Relaxed structures: RuPtGeSi

Biaxial strain was applied to RuPtGeSi in the (010) plane. Positive strain is tensile. Indices refer to the conventional cell of the ordered crystal (P21). The atoms and the rest of the lattice relaxed, so that the only stress is the imposed one.

RuPtGeSi (P21), -1.5% biaxial strain in the (010) plane, relaxed in PBE (VASP):
{"group": "P2_1", "cell": {"a": 4.792, "b": 4.925, "c": 4.818, "beta": 90.94}, "sites": [["Ge", "2a", 0.1074, 0.1624, 0.3463], ["Pt", "2a", 0.0854, 0.6606, 0.1515], ["Ru", "2a", 0.3969, 0.8409, 0.6635], ["Si", "2a", 0.4248, 0.3361, 0.8401]]}

RuPtGeSi (P21), +1.5% biaxial strain in the (010) plane, relaxed in PBE (VASP):
{"group": "P2_1", "cell": {"a": 4.938, "b": 4.75, "c": 4.965, "beta": 90.94}, "sites": [["Ge", "2a", 0.1071, 0.1621, 0.3485], ["Pt", "2a", 0.0892, 0.6597, 0.1502], ["Ru", "2a", 0.3956, 0.8407, 0.6688], ["Si", "2a", 0.4308, 0.3374, 0.8435]]}

RuPtGeSi (P21), +3% biaxial strain in the (010) plane, relaxed in PBE (VASP) (doubtful):
{"group": "P2_1", "cell": {"a": 5.011, "b": 4.674, "c": 5.038, "beta": 90.94}, "sites": [["Ge", "2a", 0.1061, 0.1597, 0.3496], ["Pt", "2a", 0.0977, 0.6544, 0.1461], ["Ru", "2a", 0.3934, 0.8449, 0.6695], ["Si", "2a", 0.4336, 0.341, 0.8453]]}

RuPtGeSi (P21), +3% biaxial strain in the (010) plane, other dimensions held, relaxed in PBE (VASP):
{"group": "P2_1", "cell": {"a": 5.011, "b": 4.831, "c": 5.038, "beta": 90.94}, "sites": [["Ge", "2a", 0.1068, 0.1635, 0.346], ["Pt", "2a", 0.0866, 0.6621, 0.1518], ["Ru", "2a", 0.3959, 0.8399, 0.6711], ["Si", "2a", 0.4356, 0.3346, 0.8429]]}
